Relaxed structures: Ga4AlAs5

In Ga4AlAs5, every Al atom was replaced by B or In. Each began in the structure of Ga4AlAs5, and the atoms and the lattice relaxed within its symmetry.

Ga4InAs5 (R3m), relaxed in PBE (VASP):
{"group": "R3m", "cell": {"a": 4.128, "c": 50.675}, "sites": [["As", "3a", 0, 0, 0.0515], ["As", "3a", 0, 0, 0.2466], ["As", "3a", 0, 0, 0.45], ["As", "3a", 0, 0, 0.653], ["As", "3a", 0, 0, 0.8484], ["Ga", "3a", 0, 0, 0.0023], ["Ga", "3a", 0, 0, 0.1977], ["Ga", "3a", 0, 0, 0.4008], ["Ga", "3a", 0, 0, 0.7992], ["In", "3a", 0, 0, 0.6004]]}
